Relaxed structures: Sc

In pure Sc, every Sc atom was replaced by La or Lu. Each began in the structure of Sc, and the atoms and the lattice relaxed within its symmetry.

Lu (P63/mmc), relaxed in AM05 (VASP):
{"group": "P6_3/mmc", "cell": {"a": 3.456, "c": 5.37}, "sites": [["Lu", "2c", "1/3", "2/3", 0.25]]}
